Relaxed structures: Si8C5Ge3

In Si8C5Ge3, one Ge atom in 6 (site 1 of 3) was replaced by P, As or Bi. All runs used one cell of 32 atoms, in which the atoms and the lattice relaxed.

Si8C5Ge3 (Cm), relaxed in r2SCAN:
{"group": "Cm", "cell": {"a": 22.052, "b": 3.309, "c": 6.051, "beta": 94.84}, "sites": [["C", "2a", 0.0012, 0.5, 0.5024], ["C", "2a", 0.1253, 0, 0.4006], ["C", "2a", 0.242, 0.5, 0.2727], ["C", "2a", 0.2574, 0, 0.721], ["C", "2a", 0.376, 0.5, 0.5995], ["Ge", "2a", 0.1336, 0.5, 0.8911], ["Ge", "2a", 0.3654, 0, 0.1247], ["Ge", "2a", 0.4985, 0.5, 0.0141], ["Si", "2a", 0.0321, 0.5, 0.8], ["Si", "2a", 0.0361, 0, 0.3872], ["Si", "2a", 0.1553, 0.5, 0.2729], ["Si", "2a", 0.1718, 0, 0.6853], ["Si", "2a", 0.2619, 0, 0.106], ["Si", "2a", 0.2852, 0.5, 0.5806], ["Si", "2a", 0.3969, 0.5, 0.9072], ["Si", "2a", 0.411, 0, 0.4847]]}

Si8C5Ge3 (started in Cm), relaxed in PBEsol (doubtful: it relaxed to a cell whose proportions differ from the given one's by over 8%):
32
Lattice="-0.0001 6.4787 -0.0001 0.549 3.2395 -6.1303 -10.9664 -1.6196 0.0726" pbc="T T T"
Ge -2.485 4.859 -5.493
Ge -2.485 8.098 -5.493
Si -8.199 4.859 -5.448
Si -8.199 8.099 -5.448
Si -0.296 4.859 -4.879
Si -0.296 8.098 -4.879
C -5.295 3.24 -4.324
C -5.295 6.479 -4.324
Si -3.44 3.239 -4.149
Si -3.44 6.479 -4.149
C -7.928 1.62 -3.587
C -7.928 4.859 -3.587
Si -5.946 1.62 -3.49
Si -5.946 4.859 -3.49
C 0.25 4.859 -3.084
C 0.25 8.098 -3.084
Si -8.758 3.24 -2.893
Si -8.758 6.479 -2.893
C -2.511 3.24 -2.46
C -2.511 6.479 -2.46
Si -0.582 3.239 -2.386
Si -0.582 6.479 -2.386
C -5.145 1.62 -1.682
Si -3.245 1.62 -1.695
C -5.145 4.859 -1.682
Si -3.245 4.859 -1.695
Ge -7.896 0 -0.705
Si -5.601 0 -0.652
Ge -7.896 3.24 -0.705
Si -5.601 3.24 -0.652
Ge -10.918 1.619 -0.04
Ge -10.918 4.858 -0.04

Si8C5Ge3 (Cm), relaxed in r2SCAN+SOC:
{"group": "Cm", "cell": {"a": 22.043, "b": 3.304, "c": 6.061, "beta": 94.89}, "sites": [["C", "2a", 0.0012, 0.5, 0.5024], ["C", "2a", 0.1252, 0, 0.4006], ["C", "2a", 0.2419, 0.5, 0.2735], ["C", "2a", 0.2574, 0, 0.7199], ["C", "2a", 0.376, 0.5, 0.5994], ["Ge", "2a", 0.1336, 0.5, 0.8915], ["Ge", "2a", 0.3652, 0, 0.1247], ["Ge", "2a", 0.4985, 0.5, 0.0141], ["Si", "2a", 0.0322, 0.5, 0.7996], ["Si", "2a", 0.0361, 0, 0.3871], ["Si", "2a", 0.1553, 0.5, 0.2732], ["Si", "2a", 0.1719, 0, 0.6848], ["Si", "2a", 0.2617, 0, 0.1074], ["Si", "2a", 0.2851, 0.5, 0.5803], ["Si", "2a", 0.3969, 0.5, 0.9068], ["Si", "2a", 0.411, 0, 0.4847]]}

Si8C5Ge3 (started in Cm), relaxed in HSE06:
32
Lattice="0.0001 6.6346 0.0003 0.5009 3.3171 -5.9983 -11.0121 -1.6589 -0.0195" pbc="T T T"
Si -8.285 4.976 -5.455
Si -8.285 8.293 -5.455
Ge -2.496 4.976 -5.348
Ge -2.496 8.294 -5.347
Si -0.305 4.976 -4.801
Si -0.305 8.293 -4.801
C -5.307 3.317 -4.358
C -5.306 6.634 -4.358
Si -3.435 3.318 -4.123
Si -3.435 6.635 -4.122
C -7.979 1.658 -3.605
C -7.979 4.976 -3.605
Si -5.993 1.658 -3.498
Si -5.993 4.976 -3.498
C 0.227 4.976 -3.013
C 0.227 8.293 -3.013
Si -8.812 3.317 -2.925
Si -8.812 6.634 -2.925
C -2.559 3.317 -2.409
C -2.559 6.634 -2.409
Si -0.601 3.317 -2.331
Si -0.6 6.634 -2.33
C -5.191 1.658 -1.633
Si -3.283 1.658 -1.646
C -5.19 4.976 -1.633
Si -3.283 4.976 -1.646
Ge -7.992 0 -0.758
Ge -7.992 3.317 -0.758
Si -5.725 0 -0.624
Si -5.724 3.317 -0.624
Ge -10.972 1.658 -0.103
Ge -10.972 4.976 -0.103

P substituting for Ge (site 1 of 3) in Si8C5Ge3 (Cm), 1 in 6, relaxed in r2SCAN:
32
Lattice="-0.001 6.6522 -0.002 0.4889 3.3279 -5.9691 -10.9715 -1.6614 -0.0362" pbc="T T T"
Si -8.243 4.992 -5.459
Si -8.314 8.319 -5.488
Ge -2.495 4.974 -5.323
Ge -2.487 8.331 -5.323
Si -0.298 4.998 -4.801
Si -0.294 8.309 -4.801
C -5.297 3.326 -4.35
C -5.268 6.656 -4.354
Si -3.429 3.324 -4.098
Si -3.388 6.655 -4.099
C -7.984 1.663 -3.64
C -7.951 4.994 -3.61
Si -5.979 1.664 -3.504
Si -5.967 4.992 -3.492
C 0.222 4.991 -2.995
C 0.223 8.315 -2.995
Si -8.776 3.33 -2.939
Si -8.778 6.653 -2.939
C -2.56 3.326 -2.387
C -2.538 6.655 -2.368
Si -0.614 3.326 -2.315
Si -0.602 6.655 -2.31
C -5.205 1.664 -1.629
Si -3.288 1.668 -1.633
C -5.178 4.992 -1.631
Si -3.274 4.987 -1.633
Ge -7.978 -0.002 -0.781
Ge -7.976 3.331 -0.781
Si -5.713 -0.009 -0.614
Si -5.709 3.34 -0.612
Ge -10.912 1.664 -0.136
P -10.963 4.991 -0.059

P substituting for Ge (site 1 of 3) in Si8C5Ge3 (Cm), 1 in 6, relaxed in PBEsol (doubtful: it relaxed to a cell whose proportions differ from the given one's by over 8%):
32
Lattice="0.0007 6.5083 0.0023 0.5036 3.2522 -6.0296 -10.9508 -1.6282 -0.0104" pbc="T T T"
Si -8.306 8.132 -5.463
Si -8.227 4.878 -5.437
Ge -2.485 4.863 -5.414
Ge -2.474 8.153 -5.414
Si -0.287 4.896 -4.832
Si -0.281 8.119 -4.829
C -5.305 3.251 -4.367
C -5.277 6.508 -4.369
Si -3.45 3.248 -4.1
Si -3.411 6.513 -4.102
C -7.962 1.623 -3.626
C -7.93 4.881 -3.594
Si -5.967 1.623 -3.506
Si -5.952 4.881 -3.492
C 0.233 4.882 -3.025
C 0.235 8.132 -3.023
Si -8.765 3.253 -2.929
Si -8.766 6.505 -2.927
C -2.534 3.251 -2.422
Si -0.608 3.251 -2.359
C -2.515 6.509 -2.403
Si -0.594 6.508 -2.337
C -5.185 1.624 -1.653
Si -3.276 1.628 -1.679
C -5.156 4.881 -1.653
Si -3.259 4.878 -1.677
Ge -7.921 -0.01 -0.773
Ge -7.917 3.262 -0.771
Si -5.639 -0.012 -0.604
Si -5.633 3.263 -0.598
Ge -10.883 1.626 -0.147
P 0.004 6.511 -0.04

P substituting for Ge (site 1 of 3) in Si8C5Ge3 (Cm), 1 in 6, relaxed in r2SCAN+SOC:
32
Lattice="-0.0007 6.6547 -0.0017 0.4899 3.3289 -5.9675 -10.9716 -1.6625 -0.0347" pbc="T T T"
Si -8.24 4.994 -5.457
Si -8.312 8.321 -5.486
Ge -2.496 4.976 -5.32
Ge -2.487 8.333 -5.32
Si -0.297 5 -4.801
Si -0.293 8.312 -4.8
C -5.267 6.658 -4.351
C -5.296 3.327 -4.348
Si -3.428 3.325 -4.097
Si -3.387 6.658 -4.097
C -7.984 1.663 -3.638
C -7.95 4.995 -3.608
Si -5.978 1.665 -3.503
Si -5.966 4.993 -3.49
C 0.222 4.993 -2.995
C 0.224 8.318 -2.994
Si -8.775 3.331 -2.937
Si -8.777 6.655 -2.937
C -2.559 3.327 -2.385
C -2.538 6.658 -2.366
Si -0.613 3.327 -2.313
Si -0.601 6.657 -2.308
C -5.205 1.664 -1.629
Si -3.288 1.669 -1.631
C -5.178 4.994 -1.63
Si -3.274 4.988 -1.631
Ge -7.979 -0.003 -0.78
Ge -7.976 3.332 -0.779
Si -5.713 -0.01 -0.613
Si -5.709 3.341 -0.611
Ge -10.911 1.664 -0.133
P -10.963 4.992 -0.057

P substituting for Ge (site 1 of 3) in Si8C5Ge3 (Cm), 1 in 6, relaxed in HSE06:
32
Lattice="-0.0015 6.6707 -0.0036 0.4777 3.3386 -5.937 -10.9521 -1.6651 -0.054" pbc="T T T"
Si -8.308 8.344 -5.475
Si -8.222 5.008 -5.442
Ge -2.512 4.988 -5.296
Ge -2.502 8.352 -5.296
Si -0.309 5.017 -4.783
Si -0.304 8.331 -4.782
C -5.269 6.676 -4.352
C -5.299 3.336 -4.349
Si -3.43 3.332 -4.089
Si -3.388 6.674 -4.088
C -7.979 1.67 -3.631
C -7.943 5.009 -3.597
Si -5.978 1.671 -3.498
Si -5.963 5.007 -3.484
C 0.214 5.007 -2.981
C 0.216 8.339 -2.982
Si -8.769 3.341 -2.942
Si -8.771 6.674 -2.943
C -2.56 3.336 -2.381
C -2.538 6.675 -2.36
Si -0.619 3.336 -2.311
Si -0.607 6.675 -2.304
C -5.198 1.67 -1.623
Si -3.283 1.675 -1.635
C -5.167 5.008 -1.624
Si -3.266 5.001 -1.635
Ge -7.963 -0.002 -0.788
Ge -7.961 3.342 -0.789
Si -5.7 -0.009 -0.604
Si -5.696 3.352 -0.603
Ge -10.882 1.67 -0.156
P -10.947 5.006 -0.076

As substituting for Ge (site 1 of 3) in Si8C5Ge3 (Cm), 1 in 6, relaxed in r2SCAN:
32
Lattice="-0.0005 6.6619 -0.0015 0.4989 3.3323 -6.0126 -10.9834 -1.6646 -0.0194" pbc="T T T"
Si -8.241 4.998 -5.474
Si -8.234 8.33 -5.492
Ge -2.512 4.987 -5.361
Ge -2.508 8.338 -5.361
Si -0.32 5.049 -4.814
Si -0.318 8.277 -4.814
C -5.301 3.332 -4.337
C -5.29 6.664 -4.341
Si -3.431 3.331 -4.121
Si -3.417 6.663 -4.129
C -7.976 1.666 -3.634
C -7.959 4.999 -3.618
Si -5.973 1.666 -3.503
Si -5.97 4.998 -3.497
C 0.224 4.998 -3.019
C 0.225 8.328 -3.019
Si -8.781 3.334 -2.936
Si -8.782 6.662 -2.936
C -2.554 3.331 -2.404
C -2.548 6.664 -2.398
Si -0.617 6.664 -2.38
Si -0.608 3.331 -2.329
C -5.193 1.665 -1.653
C -5.181 4.999 -1.655
Si -3.282 1.67 -1.645
Si -3.276 4.995 -1.645
Ge -7.967 0.008 -0.768
Ge -7.966 3.324 -0.768
Si -5.694 -0.005 -0.641
Si -5.694 3.339 -0.641
Ge -10.919 1.666 -0.121
As -10.966 4.997 -0.062

As substituting for Ge (site 1 of 3) in Si8C5Ge3 (Cm), 1 in 6, relaxed in PBEsol (doubtful: it relaxed to a cell whose proportions differ from the given one's by over 8%):
32
Lattice="-0.0001 6.5095 0.001 0.5107 3.2538 -6.0812 -10.9576 -1.6272 0.0031" pbc="T T T"
Si -8.219 4.882 -5.455
Ge -2.504 4.873 -5.469
Si -8.229 8.136 -5.472
Ge -2.498 8.147 -5.47
Si -0.318 4.956 -4.845
Si -0.315 8.062 -4.845
C -5.307 3.254 -4.368
C -5.305 6.51 -4.364
Si -3.45 3.252 -4.133
Si -3.445 6.513 -4.141
C -7.954 1.627 -3.623
C -7.939 4.881 -3.604
Si -5.962 1.626 -3.511
Si -5.957 4.882 -3.504
C 0.237 4.88 -3.053
C 0.237 8.137 -3.053
Si -8.768 3.254 -2.926
Si -8.768 6.509 -2.926
C -2.528 3.253 -2.451
Si -0.602 3.253 -2.381
C -2.526 6.51 -2.444
Si -0.612 6.509 -2.424
C -5.17 1.626 -1.678
Si -3.267 1.629 -1.7
C -5.156 4.883 -1.679
Si -3.258 4.88 -1.7
Ge -7.909 0.002 -0.76
Ge -7.903 3.253 -0.757
Si -5.619 -0.007 -0.631
Si -5.611 3.26 -0.627
Ge -10.873 1.628 -0.145
As 0.006 6.511 -0.06

As substituting for Ge (site 1 of 3) in Si8C5Ge3 (Cm), 1 in 6, relaxed in r2SCAN+SOC:
32
Lattice="-0.0005 6.6697 -0.0013 0.4935 3.3361 -6.0005 -10.9895 -1.6666 -0.0298" pbc="T T T"
Si -8.252 5.004 -5.474
Si -8.244 8.339 -5.491
Ge -2.514 4.992 -5.351
Ge -2.511 8.347 -5.351
Si -0.323 5.055 -4.806
Si -0.322 8.287 -4.806
C -5.304 3.335 -4.347
C -5.294 6.671 -4.349
Si -3.433 3.334 -4.119
Si -3.418 6.671 -4.127
C -7.983 1.668 -3.635
C -7.966 5.005 -3.619
Si -5.979 1.668 -3.504
Si -5.977 5.005 -3.499
C 0.222 5.004 -3.012
C 0.222 8.337 -3.012
Si -8.788 3.338 -2.939
Si -8.79 6.67 -2.939
C -2.559 3.335 -2.401
C -2.553 6.671 -2.395
Si -0.621 6.671 -2.374
Si -0.612 3.335 -2.325
C -5.198 1.667 -1.647
Si -3.286 1.671 -1.643
C -5.186 5.005 -1.648
Si -3.28 5 -1.644
Ge -7.976 0.008 -0.775
Ge -7.973 3.328 -0.774
Si -5.707 -0.005 -0.634
Si -5.703 3.343 -0.633
Ge -10.924 1.668 -0.131
As -10.971 5.003 -0.072

As substituting for Ge (site 1 of 3) in Si8C5Ge3 (Cm), 1 in 6, relaxed in HSE06:
32
Lattice="-0.0011 6.6597 -0.003 0.484 3.3326 -5.9797 -10.9697 -1.6631 -0.0443" pbc="T T T"
Si -8.238 4.998 -5.457
Si -8.24 8.329 -5.477
Ge -2.523 4.985 -5.342
Ge -2.519 8.333 -5.343
Si -0.331 5.052 -4.791
Si -0.328 8.274 -4.792
C -5.305 3.332 -4.357
C -5.294 6.663 -4.361
Si -3.437 3.329 -4.109
Si -3.422 6.661 -4.115
C -7.976 1.667 -3.627
C -7.957 4.999 -3.608
Si -5.977 1.667 -3.501
Si -5.973 4.998 -3.495
C 0.216 4.998 -3.003
C 0.217 8.325 -3.004
Si -8.782 3.334 -2.943
Si -8.783 6.662 -2.944
C -2.557 3.331 -2.403
C -2.551 6.662 -2.394
Si -0.625 6.663 -2.372
Si -0.616 3.331 -2.328
Si -3.281 1.67 -1.652
Si -3.274 4.994 -1.653
C -5.189 1.666 -1.642
C -5.175 4.999 -1.643
Ge -7.957 0.008 -0.782
Ge -7.957 3.324 -0.783
Si -5.688 -0.004 -0.618
Si -5.688 3.34 -0.619
Ge -10.897 1.666 -0.154
As -10.953 4.997 -0.09
